Relaxed structures: La3TiSb5

In La3TiSb5, one Sb atom in 20 (8-fold site) was replaced by Ga or As. All runs used one cell of 36 atoms, in which the atoms and the lattice relaxed.

La3TiSb5 (P63/mcm), relaxed in r2SCAN:
{"group": "P6_3/mcm", "cell": {"a": 9.605, "c": 6.333}, "sites": [["La", "6g", 0, 0.3814, 0.75], ["Sb", "4d", "1/3", "2/3", 0], ["Sb", "6g", 0, 0.2468, 0.25], ["Ti", "2b", 0, 0, 0]]}

La3TiSb5 (P63/mcm), relaxed in HSE06:
{"group": "P6_3/mcm", "cell": {"a": 9.551, "c": 6.29}, "sites": [["La", "6g", 0, 0.3818, 0.25], ["Sb", "4d", "1/3", "2/3", 0], ["Sb", "6g", 0, 0.2473, 0.75], ["Ti", "2b", 0, 0, 0]]}

Ga substituting for Sb (8-fold site) in La3TiSb5 (P63/mcm), 1 in 20, relaxed in r2SCAN:
{"group": "P312", "cell": {"a": 9.564, "c": 12.67}, "sites": [["Ga", "1c", "1/3", "2/3", 0], ["La", "6l", 0.0011, 0.3829, 0.6248], ["La", "6l", 0.3825, 0.0001, 0.1248], ["Sb", "1d", "1/3", "2/3", 0.5], ["Sb", "1e", "2/3", "1/3", 0], ["Sb", "1f", "2/3", "1/3", 0.5], ["Sb", "2h", "1/3", "2/3", 0.2492], ["Sb", "2i", "2/3", "1/3", 0.2502], ["Sb", "6l", 0.0039, 0.2517, 0.8775], ["Sb", "6l", 0.247, 0.0006, 0.3743], ["Ti", "1a", 0, 0, 0], ["Ti", "1b", 0, 0, 0.5], ["Ti", "2g", 0, 0, 0.2501]]}

Ga substituting for Sb (8-fold site) in La3TiSb5 (P63/mcm), 1 in 20, relaxed in PBEsol:
{"group": "P312", "cell": {"a": 9.395, "c": 12.45}, "sites": [["Ga", "1c", "1/3", "2/3", 0], ["La", "6l", 0.0009, 0.3839, 0.1247], ["La", "6l", 0.0018, 0.3846, 0.625], ["Sb", "1d", "1/3", "2/3", 0.5], ["Sb", "1e", "2/3", "1/3", 0], ["Sb", "1f", "2/3", "1/3", 0.5], ["Sb", "2h", "1/3", "2/3", 0.2474], ["Sb", "2i", "2/3", "1/3", 0.2501], ["Sb", "6l", 0.0028, 0.2545, 0.8771], ["Sb", "6l", 0.251, 0.0009, 0.3745], ["Ti", "1a", 0, 0, 0], ["Ti", "1b", 0, 0, 0.5], ["Ti", "2g", 0, 0, 0.2499]]}

Ga substituting for Sb (8-fold site) in La3TiSb5 (P63/mcm), 1 in 20, relaxed in HSE06:
{"group": "P312", "cell": {"a": 9.519, "c": 12.574}, "sites": [["Ga", "1c", "1/3", "2/3", 0], ["La", "6l", 0.0001, 0.3825, 0.6244], ["La", "6l", 0.3832, 0.0015, 0.1252], ["Sb", "1d", "1/3", "2/3", 0.5], ["Sb", "1e", "2/3", "1/3", 0], ["Sb", "1f", "2/3", "1/3", 0.5], ["Sb", "2h", "1/3", "2/3", 0.2507], ["Sb", "2i", "2/3", "1/3", 0.2504], ["Sb", "6l", 0.005, 0.2531, 0.8777], ["Sb", "6l", 0.2473, 0.0003, 0.3743], ["Ti", "1a", 0, 0, 0], ["Ti", "1b", 0, 0, 0.5], ["Ti", "2g", 0, 0, 0.2503]]}

As substituting for Sb (8-fold site) in La3TiSb5 (P63/mcm), 1 in 20, relaxed in r2SCAN:
{"group": "P312", "cell": {"a": 9.574, "c": 12.631}, "sites": [["As", "1c", "1/3", "2/3", 0], ["La", "6l", 0.0096, 0.3881, 0.1223], ["La", "6l", 0.3829, 0.0016, 0.6255], ["Sb", "1d", "1/3", "2/3", 0.5], ["Sb", "1e", "2/3", "1/3", 0], ["Sb", "1f", "2/3", "1/3", 0.5], ["Sb", "2h", "1/3", "2/3", 0.2488], ["Sb", "2i", "2/3", "1/3", 0.2471], ["Sb", "6l", 0.001, 0.2481, 0.3746], ["Sb", "6l", 0.2494, 0.0047, 0.8749], ["Ti", "1a", 0, 0, 0], ["Ti", "1b", 0, 0, 0.5], ["Ti", "2g", 0, 0, 0.2497]]}

As substituting for Sb (8-fold site) in La3TiSb5 (P63/mcm), 1 in 20, relaxed in PBEsol:
{"group": "P312", "cell": {"a": 9.407, "c": 12.403}, "sites": [["As", "1c", "1/3", "2/3", 0], ["La", "6l", 0.0094, 0.3894, 0.1223], ["La", "6l", 0.384, 0.0011, 0.6254], ["Sb", "1d", "1/3", "2/3", 0.5], ["Sb", "1e", "2/3", "1/3", 0], ["Sb", "1f", "2/3", "1/3", 0.5], ["Sb", "2h", "1/3", "2/3", 0.2485], ["Sb", "2i", "2/3", "1/3", 0.2473], ["Sb", "6l", 0.0008, 0.252, 0.3746], ["Sb", "6l", 0.2531, 0.0048, 0.8746], ["Ti", "1a", 0, 0, 0], ["Ti", "1b", 0, 0, 0.5], ["Ti", "2g", 0, 0, 0.2498]]}

As substituting for Sb (8-fold site) in La3TiSb5 (P63/mcm), 1 in 20, relaxed in HSE06:
{"group": "P312", "cell": {"a": 9.52, "c": 12.542}, "sites": [["As", "1c", "1/3", "2/3", 0], ["La", "6l", 0.0099, 0.3885, 0.1224], ["La", "6l", 0.3833, 0.0017, 0.6255], ["Sb", "1d", "1/3", "2/3", 0.5], ["Sb", "1e", "2/3", "1/3", 0], ["Sb", "1f", "2/3", "1/3", 0.5], ["Sb", "2h", "1/3", "2/3", 0.2491], ["Sb", "2i", "2/3", "1/3", 0.2468], ["Sb", "6l", 0.0011, 0.2487, 0.3746], ["Sb", "6l", 0.2501, 0.0052, 0.8748], ["Ti", "1a", 0, 0, 0], ["Ti", "1b", 0, 0, 0.5], ["Ti", "2g", 0, 0, 0.2496]]}
